Relaxed structures: Ba2SnO4

In Ba2SnO4, every Ba atom was replaced by Sr or Pb. Each began in the structure of Ba2SnO4, and the atoms and the lattice relaxed within its symmetry.

Sr2SnO4 (I4/mmm), unstable to distortion according to a learned potential, relaxed in PBE (VASP):
{"group": "I4/mmm", "cell": {"a": 4.118, "c": 12.699}, "sites": [["O", "4c", 0, 0.5, 0], ["O", "4e", 0, 0, 0.1641], ["Sn", "2a", 0, 0, 0], ["Sr", "4e", 0, 0, 0.3539]]}

Pb2SnO4 (I4/mmm), unstable to distortion according to a learned potential, relaxed in PBE (VASP):
{"group": "I4/mmm", "cell": {"a": 4.135, "c": 12.867}, "sites": [["O", "4c", 0, 0.5, 0], ["O", "4e", 0, 0, 0.1626], ["Pb", "4e", 0, 0, 0.3501], ["Sn", "2a", 0, 0, 0]]}

Sr2SnO4 (I4/mmm), held on the lattice of Ba2SnO4, relaxed in PBE (VASP):
{"group": "I4/mmm", "cell": {"a": 4.224, "c": 13.436}, "sites": [["O", "4c", 0, 0.5, 0], ["O", "4e", 0, 0, 0.1592], ["Sn", "2a", 0, 0, 0], ["Sr", "4e", 0, 0, 0.3552]]}
